Crystal record: IrRu3O8 (Immm)

This crystal was built from RuO2 (P42/mnm) by replacing 25% of the Ru by Ir in an ordered pattern.

Structure relaxed by r2SCAN in our DFT code. Relaxed separately: PBEsol (our DFT code), the machine-learned potential MACE-MPA-0 and vdW-DF3-opt2 (Quantum ESPRESSO).

Computing times, on virtual CPUs of a shared AMD EPYC server
Method | k-points | One run
r2SCAN (our DFT code) | 7×7×7 | 72 s on 1 CPU
PBEsol (our DFT code) | 7×7×7 | 48 s on 1 CPU
vdW-DF3-opt2 (Quantum ESPRESSO) | 7×7×7 | not given
r2SCAN+rVV10 (our DFT code) | 7×7×7 | 47 s on 1 CPU
MACE-MPA-0 | n/a | under 1 s on 1 CPU
PBEsol+DMFT (w2dynamics) | 8×8×8 | not given
One run is the wall time to compute the 12-atom cell from scratch, at fixed geometry with those k-points, plus any analysis of its bands, orbitals and charges, which differs between methods. DMFT's k-points and times are for primitive cells, which can have fewer atoms, and one run covers its bands and all the iterations of its loop.

vdW-DF3-opt2 is a nonlocal van der Waals functional of the third generation, whose exchange and kernel were fitted together to molecular dimers. The density of states is a broadened average over interpolated bands, and can be 20% or more from the value at the Fermi level itself.

The crystal is orthorhombic, Immm (No. 71), with a = 6.247 Å, b = 6.334 Å, c = 6.335 Å. Its sites are O 4i (0, 0, 0.308), 4j (0, 1/2, 0.194), 8n (0.250, 0.194, 0); Ir 2a (0, 0, 0); Ru 2b (1/2, 0, 0), 4f (0.249, 1/2, 0).

Formation energy (eV/atom): r2SCAN gives −1.137, PBEsol gives −1.065, MACE-MPA-0 gives −1.116
Volume per atom (Å³): r2SCAN gives 10.44, PBEsol gives 10.33, MACE-MPA-0 gives 10.99, vdW-DF3-opt2 gives 10.55
Bulk modulus (GPa): r2SCAN gives 290, PBEsol gives 290, MACE-MPA-0 gives 241
Density of states within 0.4 eV of E_F (states/eV per atom): r2SCAN gives 0.48, PBEsol gives 0.55, vdW-DF3-opt2 gives 0.56
Shear modulus (GPa): r2SCAN gives 108, PBEsol gives 101, MACE-MPA-0 gives 79
Debye temperature from elasticity (K): r2SCAN gives 552, PBEsol gives 535, MACE-MPA-0 gives 477

It has no band gap in r2SCAN, and the states at the Fermi level are mainly Ru d and O p. Dynamical mean-field theory (PBEsol+DMFT in w2dynamics; U = 4.8 eV and J = 0.62 eV on Ru d; a static U of 8 eV on O p) describes the paramagnet at 600 K. Such results depend on U and J, and some true Mott insulators stay metals. The paramagnet is a metal whose quasiparticles are damped, so its mass enhancement is rough. It has a mass enhancement of 1.9 and unscreened d moments of up to 1.0 μB. These are doubtful, since the loop parted the Ru sites' d counts by 0.6 electrons, which may be an artefact of its fixed density.

At 0 K, PBEsol finds no imaginary vibration at the zone centre. Its r2SCAN energy of mixing from RuO2 and IrO2 in the P42/mnm structure is −11 meV/atom.